Computed properties of NiAu2F8 (C2/m)

This crystal was built from MgAu2F8 (C2/m) by replacing Mg by Ni.

Our DFT code relaxed the cell in r2SCAN+rVV10, with our DFT code's soft PAW datasets, plane waves to 500 eV, Gaussian smearing of 0.02 eV. That geometry also served for the hybrid HSE06 (our DFT code). A copy was also relaxed with rVV10 (our DFT code).

Computing times, on virtual CPUs of a shared AMD EPYC server
Method | k-points | One run
r2SCAN+rVV10 (our DFT code) | 5×5×5 | 98 s on 1 CPU
rVV10 (our DFT code) | 5×5×5 | 58 s on 1 CPU
DSH (VASP) | 3×3×3 | not given
HSE06 (our DFT code) | 3×3×3 | 2.1 min on 1 CPU
One run is the wall time to compute the 11-atom cell from scratch, at fixed geometry with those k-points, plus any analysis of its bands, orbitals and charges, which differs between methods. One run of DSH (VASP) leaves out the run for its permittivity.

Bulk NiAu2F8 was computed with parallel spins. At its relaxed geometry under rVV10, the lower of two antiparallel starts ends within 15 meV per magnetic atom, so the true order is left open.

The crystal is monoclinic (C2/m). Its primitive cell in fractional coordinates:
a, b, c = 5.443, 5.443, 5.279 Å; α, β, γ = 99.69°, 99.69°, 71.86°
F 0.126 0.126 0.7377
F 0.874 0.874 0.2623
F 0.4337 0.4337 0.2541
F 0.5663 0.5663 0.7459
F 0.951 0.3411 0.2357
F 0.049 0.6589 0.7643
F 0.6589 0.049 0.7643
F 0.3411 0.951 0.2357
Ni 0 0 0
Au 0.349 0.349 0.7449
Au 0.651 0.651 0.2551

Band gap (eV): r2SCAN+rVV10 gives 1.64, HSE06 gives 3.46, rVV10 gives 0.93
Formation energy (eV/atom): r2SCAN+rVV10 gives −1.479, rVV10 gives −1.328
Spin moment per atom (μB): r2SCAN+rVV10 gives 0.18, HSE06 gives 0.18, rVV10 gives 0.18
Volume per atom (Å³): r2SCAN+rVV10 gives 13.21, rVV10 gives 13.87

In r2SCAN+rVV10 the valence edge is mainly Ni d; the conduction edge is mainly Au d and F p. The hybrid DSH in the program VASP disagrees on the band gap, giving 5.14 eV. BEEF-vdW in the program VASP disagrees on the volume per atom, giving 15.12 Å³.

At 0 K, r2SCAN+rVV10 finds a vibration that is very soft or unstable.